Crystal record: Hf2GeSiO8 (P3m1)

This crystal was modelled from Sn2GeSiO8 (P3m1; itself made from SiO2 by substitution) by replacing Sn by Hf.

How was it computed?
The geometry is from PBEsol (VASP, 520 eV cutoff) under symmetry constraints. Single-point runs followed with the hybrid HSE06@PBE (GPAW). Values from the machine-learned potential MACE-MPA-0 follow a separate relaxation.

Computing times, on virtual CPUs of a shared server
Method | k-points | One run
PBEsol (VASP) | 5×5×3 | not given
r2SCAN (VASP) | 5×5×3 | not given
HSE06@PBE (GPAW) | 3×3×2 | 2.8 min on 4 CPUs
MACE-MPA-0 | n/a | under 1 s on 1 CPU
One run is the wall time to compute the 12-atom cell from scratch, at fixed geometry with those k-points, plus any analysis of its bands, orbitals and charges, which differs between methods.

A machine-learned potential finds that this structure, once disturbed, distorts and gains at least 66 meV per atom.

Where are the atoms?
The crystal is trigonal (P3m1). Its primitive cell in fractional coordinates:
a, b, c = 5.672, 5.672, 10.143 Å; α, β, γ = 90°, 90°, 120°
O 0.3456 0.1728 0.0031
O 0.8335 0.667 0.4977
O 0.8335 0.1665 0.4977
O 0.8272 0.1728 0.0031
O 0 0 0.7837
O 0.6667 0.3333 0.212
O 0.333 0.1665 0.4977
O 0.8272 0.6544 0.0031
Si 0.6667 0.3333 0.052
Ge 0 0 0.9541
Hf 0.6667 0.3333 0.4052
Hf 0 0 0.5907

What does the calculation predict?
Property | Method and value
Band gap (eV) | PBEsol gives 3.77, HSE06@PBE gives 5.49
Formation energy (eV/atom) | PBEsol gives −2.686, MACE-MPA-0 gives −2.774
Volume per atom (Å³) | PBEsol gives 23.55, MACE-MPA-0 gives 24.23
Harmonic-mean electron mass (m_e) | PBEsol gives 0.599
Harmonic-mean hole mass (m_e) | PBEsol gives 1.41

In PBEsol the gap is direct; the valence edge is mainly O p; the conduction edge is mainly Ge s and O s.

What is known of its stability?
At 0 K, MACE-MPA-0 finds it unstable, with imaginary vibration at the zone centre (down to 190i cm⁻¹).